Computed properties of Ba2Pd2SeS3 (Ima2)

Ba2Pd2SeS3 was modelled from BaPdS2 (Cmcm) by replacing 25% of the S by Se in an ordered pattern, then rearranging the Se and S atoms into a pattern of space group Ima2.

How was it computed?
VASP relaxed the cell in r2SCAN, with PBE PAW potentials (S, Se, Pd, Ba_sv_GW), a 520 eV cutoff, Gaussian smearing of 0.02 eV. A copy was also relaxed with the hybrid HSE06 (VASP).

Computing times, on virtual CPUs of a shared Intel Xeon server
Method | k-points | One run
r2SCAN (VASP) | 4×3×3 | not given
r2SCAN (GPAW) | 4×3×3 | 22 min on 8 CPUs
HSE06 (VASP) | 3×2×2 | not given
HSE12 (VASP) | 2×2×2 | not given
One run is the wall time to compute the 16-atom cell from scratch, at fixed geometry with those k-points, plus any analysis of its bands, orbitals and charges, which differs between methods. Semilocal runs correct the energies, forces and stresses of HSE06 (VASP) for a coarse k-mesh, and a single run's time leaves them out.

The formation energy's elemental references include the S8 molecule. The HSE06 k-mesh is coarse, which can put its gap about 0.05 eV off.

Where are the atoms?
The crystal is orthorhombic (Ima2). Its primitive cell in fractional coordinates:
a, b, c = 6.911, 8.578, 8.578 Å; α, β, γ = 96.66°, 66.25°, 113.75°
Se 0.1432 0.5264 0.7236
Se 0.6494 0.0264 0.2236
S 0.1351 0.0357 0.2143
S 0.8581 0.972 0.7774
S 0.8581 0.4726 0.278
S 0.3263 0.9726 0.778
S 0.3263 0.472 0.2774
S 0.6762 0.5357 0.7143
Pd 0.999 0.7552 0.7462
Pd 0.9999 0.2552 0.2462
Pd 0.9999 0.0038 0.9948
Pd 0.999 0.5038 0.4948
Ba 0.664 0.7774 0.4726
Ba 0.6307 0.2774 0.9726
Ba 0.3458 0.7258 0.0242
Ba 0.3458 0.2258 0.5242

What does the calculation predict?
Method | Band gap (eV) | Formation energy (eV/atom) | Volume per atom (Å³) | Harmonic-mean electron mass (m_e)
r2SCAN | 0.43 | −1.428 | 26.59 | 0.535
HSE06 | 1.51 | −1.426 | 26.65 | n/a

In r2SCAN the gap is direct in this ordered cell; the valence edge is mainly Pd d; the conduction edge is mainly Pd d and S p. HLE16 in the program VASP disagrees on the harmonic-mean electron mass, giving 0.738 m_e.

What is known of its stability?
At 0 K, the machine-learned potential MACE-MPA-0+D3(BJ) finds no imaginary vibration in a supercell of 32 atoms.